Relaxed structures: Sr5Au2Ga

In Sr5Au2Ga, one Ga atom in 4 was replaced by Cd or Hg. All runs used one cell of 32 atoms, in which the atoms and the lattice relaxed.

Sr5Au2Ga (Fmmm), relaxed in PBEsol:
{"group": "Fmmm", "cell": {"a": 11.702, "b": 11.717, "c": 15.245}, "sites": [["Au", "8g", 0.1235, 0, 0.5], ["Au", "8h", 0, 0.1234, 0], ["Ga", "8f", 0.25, 0.25, 0.25], ["Sr", "8e", 0.25, 0.25, 0], ["Sr", "16m", 0, 0.1711, 0.358], ["Sr", "16n", 0.1712, 0, 0.1419]]}

Sr5Au2Ga (Fmmm), relaxed in HSE06:
{"group": "Fmmm", "cell": {"a": 11.914, "b": 11.936, "c": 15.71}, "sites": [["Au", "8g", 0.1222, 0, 0.5], ["Au", "8h", 0, 0.1221, 0], ["Ga", "8f", 0.25, 0.25, 0.25], ["Sr", "8e", 0.25, 0.25, 0], ["Sr", "16m", 0, 0.1724, 0.3575], ["Sr", "16n", 0.1726, 0, 0.1423]]}

Sr5Au2Ga (Fmmm), relaxed in HISS:
{"group": "Fmmm", "cell": {"a": 11.923, "b": 11.945, "c": 15.749}, "sites": [["Au", "8g", 0.1214, 0, 0.5], ["Au", "8h", 0, 0.1213, 0], ["Ga", "8f", 0.25, 0.25, 0.25], ["Sr", "8e", 0.25, 0.25, 0], ["Sr", "16m", 0, 0.1729, 0.3574], ["Sr", "16n", 0.173, 0, 0.1424]]}

Cd substituting for Ga in Sr5Au2Ga (Fmmm), 1 in 4, relaxed in r2SCAN:
{"group": "C222", "cell": {"a": 11.896, "b": 15.514, "c": 11.903}, "sites": [["Au", "4k", 0.25, 0.25, 0.6258], ["Au", "4k", 0.25, 0.25, 0.8729], ["Au", "8l", 0.1262, 0.2499, 0.2499], ["Cd", "2b", 0, 0.5, 0], ["Ga", "2a", 0, 0, 0], ["Ga", "2c", 0, 0.5, 0.5], ["Ga", "2d", 0, 0, 0.5], ["Sr", "4g", 0, 0.2515, 0], ["Sr", "4h", 0, 0.244, 0.5], ["Sr", "8l", 0.0785, 0.3903, 0.7444], ["Sr", "8l", 0.0792, 0.1076, 0.7513], ["Sr", "8l", 0.245, 0.1093, 0.0788], ["Sr", "8l", 0.2479, 0.3918, 0.4209]]}

Cd substituting for Ga in Sr5Au2Ga (Fmmm), 1 in 4, relaxed in PBEsol:
{"group": "C222", "cell": {"a": 11.754, "b": 15.23, "c": 11.766}, "sites": [["Au", "4k", 0.25, 0.25, 0.6256], ["Au", "4k", 0.25, 0.25, 0.8735], ["Au", "8l", 0.1259, 0.2504, 0.2499], ["Cd", "2b", 0, 0.5, 0], ["Ga", "2a", 0, 0, 0], ["Ga", "2c", 0, 0.5, 0.5], ["Ga", "2d", 0, 0, 0.5], ["Sr", "4g", 0, 0.2512, 0], ["Sr", "4h", 0, 0.2461, 0.5], ["Sr", "8l", 0.0798, 0.3906, 0.7452], ["Sr", "8l", 0.0799, 0.1081, 0.7509], ["Sr", "8l", 0.2454, 0.1093, 0.08], ["Sr", "8l", 0.2488, 0.3917, 0.4201]]}

Cd substituting for Ga in Sr5Au2Ga (Fmmm), 1 in 4, relaxed in HSE06:
{"group": "C222", "cell": {"a": 11.992, "b": 15.673, "c": 12.0}, "sites": [["Au", "4k", 0.25, 0.25, 0.6266], ["Au", "4k", 0.25, 0.25, 0.8722], ["Au", "8l", 0.1269, 0.2502, 0.2499], ["Cd", "2b", 0, 0.5, 0], ["Ga", "2a", 0, 0, 0], ["Ga", "2c", 0, 0.5, 0.5], ["Ga", "2d", 0, 0, 0.5], ["Sr", "4g", 0, 0.2525, 0], ["Sr", "4h", 0, 0.2438, 0.5], ["Sr", "8l", 0.0787, 0.3906, 0.7438], ["Sr", "8l", 0.0791, 0.1075, 0.7517], ["Sr", "8l", 0.2442, 0.1091, 0.0789], ["Sr", "8l", 0.2478, 0.3921, 0.4209]]}

Cd substituting for Ga in Sr5Au2Ga (Fmmm), 1 in 4, relaxed in HISS:
{"group": "C222", "cell": {"a": 12.004, "b": 15.717, "c": 12.012}, "sites": [["Au", "4k", 0.25, 0.25, 0.6273], ["Au", "4k", 0.25, 0.25, 0.8714], ["Au", "8l", 0.1277, 0.2501, 0.2499], ["Cd", "2b", 0, 0.5, 0], ["Ga", "2a", 0, 0, 0], ["Ga", "2c", 0, 0.5, 0.5], ["Ga", "2d", 0, 0, 0.5], ["Sr", "4g", 0, 0.2528, 0], ["Sr", "4h", 0, 0.243, 0.5], ["Sr", "8l", 0.0783, 0.3906, 0.7435], ["Sr", "8l", 0.0787, 0.1072, 0.752], ["Sr", "8l", 0.2439, 0.109, 0.0784], ["Sr", "8l", 0.2475, 0.3922, 0.4213]]}

Hg substituting for Ga in Sr5Au2Ga (Fmmm), 1 in 4, relaxed in r2SCAN:
{"group": "C222", "cell": {"a": 11.872, "b": 15.496, "c": 11.88}, "sites": [["Au", "4k", 0.25, 0.25, 0.6263], ["Au", "4k", 0.25, 0.25, 0.8731], ["Au", "8l", 0.1264, 0.2497, 0.2495], ["Ga", "2a", 0, 0, 0], ["Ga", "2c", 0, 0.5, 0.5], ["Ga", "2d", 0, 0, 0.5], ["Hg", "2b", 0, 0.5, 0], ["Sr", "4g", 0, 0.2483, 0], ["Sr", "4h", 0, 0.2461, 0.5], ["Sr", "8l", 0.0779, 0.3909, 0.7474], ["Sr", "8l", 0.0792, 0.1073, 0.7505], ["Sr", "8l", 0.2484, 0.1085, 0.0783], ["Sr", "8l", 0.2485, 0.392, 0.4211]]}

Hg substituting for Ga in Sr5Au2Ga (Fmmm), 1 in 4, relaxed in PBEsol:
{"group": "C222", "cell": {"a": 11.731, "b": 15.217, "c": 11.744}, "sites": [["Au", "4k", 0.25, 0.25, 0.626], ["Au", "4k", 0.25, 0.25, 0.8737], ["Au", "8l", 0.126, 0.25, 0.2497], ["Ga", "2a", 0, 0, 0], ["Ga", "2c", 0, 0.5, 0.5], ["Ga", "2d", 0, 0, 0.5], ["Hg", "2b", 0, 0.5, 0], ["Sr", "4g", 0, 0.2487, 0], ["Sr", "4h", 0, 0.2473, 0.5], ["Sr", "8l", 0.0792, 0.391, 0.7477], ["Sr", "8l", 0.08, 0.1078, 0.7503], ["Sr", "8l", 0.2483, 0.1086, 0.0796], ["Sr", "8l", 0.249, 0.3919, 0.4203]]}

Hg substituting for Ga in Sr5Au2Ga (Fmmm), 1 in 4, relaxed in HSE06:
{"group": "C222", "cell": {"a": 11.967, "b": 15.657, "c": 11.975}, "sites": [["Au", "4k", 0.25, 0.25, 0.6271], ["Au", "4k", 0.25, 0.25, 0.8724], ["Au", "8l", 0.1271, 0.25, 0.2496], ["Ga", "2a", 0, 0, 0], ["Ga", "2c", 0, 0.5, 0.5], ["Ga", "2d", 0, 0, 0.5], ["Hg", "2b", 0, 0.5, 0], ["Sr", "4g", 0, 0.2494, 0], ["Sr", "4h", 0, 0.2457, 0.5], ["Sr", "8l", 0.0782, 0.3911, 0.7467], ["Sr", "8l", 0.0791, 0.1071, 0.7509], ["Sr", "8l", 0.2474, 0.1084, 0.0785], ["Sr", "8l", 0.2484, 0.3922, 0.4211]]}

Hg substituting for Ga in Sr5Au2Ga (Fmmm), 1 in 4, relaxed in HISS:
{"group": "C222", "cell": {"a": 11.978, "b": 15.697, "c": 11.986}, "sites": [["Au", "4k", 0.25, 0.25, 0.6278], ["Au", "4k", 0.25, 0.25, 0.8716], ["Au", "8l", 0.1278, 0.25, 0.2496], ["Ga", "2a", 0, 0, 0], ["Ga", "2c", 0, 0.5, 0.5], ["Ga", "2d", 0, 0, 0.5], ["Hg", "2b", 0, 0.5, 0], ["Sr", "4g", 0, 0.2497, 0], ["Sr", "4h", 0, 0.2451, 0.5], ["Sr", "8l", 0.0777, 0.3911, 0.7465], ["Sr", "8l", 0.0788, 0.1069, 0.7511], ["Sr", "8l", 0.2472, 0.1083, 0.078], ["Sr", "8l", 0.2482, 0.3923, 0.4214]]}
